EuNd2Mn11B4 (P6/mmm)

The starting structure is that of Nd3Co11B4 (P6/mmm), with the Nd on one of its sites replaced by Eu, and Co replaced by Mn.

Method
VASP relaxed the atoms and the lattice in PBE+U, with PBE PAW potentials (B, Mn_pv, Nd_3, Eu), a 520 eV cutoff, Gaussian smearing of 0.1 eV, U = 6 eV on Eu f and 6×6×3 k-points along the computed cell's own vectors. The spins are collinear and spin–orbit coupling is left out, so no moment has an orbital part. An atom's moment is the part within a sphere round it, so the atoms' moments needn't add up to the cell's. In a test, such moments on V to Ni lay typically 0.2 to 0.4 μB from measured ordered moments. In a test, a search of spin orders like the one below ended with antiparallel spins for three in four known antiferromagnets, and with parallel ones for seven in eight ferromagnets.

Computing times, on virtual CPUs of a shared Intel Xeon server
Method | k-points | Work | Runs | Total CPU time
PBE+U (VASP) | 6×6×3 | 1 cell of 18 atoms, relaxed | 6 | 23 h
A total includes any relaxation, mostly from another method's geometry, and further runs for band edges, spin states, other properties or references, whose cells and meshes can differ.

The 4f electrons of Nd are frozen in the core, as in Nd³⁺, so no computed moment includes theirs. By Hund's rules the free ion has 3.27 μB, from spin and orbit together, and a crystal's field can lower that. The PBE+U formation energy is against the pure elements, each relaxed by the same method, and has no fitted corrections. In a test on known compounds, such values lay typically 0.05 eV per atom from measured enthalpies, and over 0.18 in one case of ten. It doesn't show whether the crystal is stable against other compounds.

Structure
The crystal is hexagonal (P6/mmm). Its 18-atom cell in JSON:
{"lattice_angstrom": [[5.32, 0.0, 0.0], [-2.66, 4.6073, 0.0], [0.0, 0.0, 10.0164]], "species": ["B", "B", "B", "B", "Mn", "Mn", "Mn", "Mn", "Mn", "Mn", "Mn", "Mn", "Mn", "Mn", "Mn", "Nd", "Nd", "Eu"], "fractional": [[0.6667, 0.3333, 0.6498], [0.3333, 0.6667, 0.6498], [0.3333, 0.6667, 0.3502], [0.6667, 0.3333, 0.3502], [0.5, 0.0, 0.5], [0.5, 0.5, 0.5], [0.0, 0.5, 0.2034], [0.5, 0.0, 0.2034], [0.5, 0.5, 0.2034], [0.0, 0.5, 0.7966], [0.5, 0.0, 0.7966], [0.5, 0.5, 0.7966], [0.6667, 0.3333, 0.0], [0.3333, 0.6667, 0.0], [0.0, 0.5, 0.5], [0.0, 0.0, 0.658], [0.0, 0.0, 0.342], [0.0, 0.0, 0.0]]}

Spin moments in μB, without the 4f electrons of Nd, in the same order of atoms:
PBE+U: −0.14 −0.14 −0.14 −0.14 2.02 2.02 2.24 2.24 2.24 2.24 2.24 2.24 −2.90 −2.90 2.02 −0.09 −0.09 −6.69

Results
Net spin moment of the 18-atom cell, without the 4f electrons of Nd: PBE+U gives 6.21 μB
Formation energy: PBE+U gives −0.068 eV/atom
Volume: PBE+U gives 13.64 Å³ per atom

In PBE+U the state given has antiparallel spins that don't cancel, and no gap or one of under 0.1 eV. Its spins started with sizes of 4 μB on Mn and 7 μB on Eu. The crystal was first relaxed from a start with the spin of Eu opposed to those of the 3d metals, and one other pattern of signs was then tried at that geometry. The first state is the one given. The other had antiparallel spins that don't cancel, with a net moment of 20.07 μB for this cell, and lay 10 meV per atom of Eu or Mn above it. So small a difference leaves the true order open. The relaxation kept the symmetry of the atoms and their starting spins. Any distortions of under 0.02 Å were then averaged out.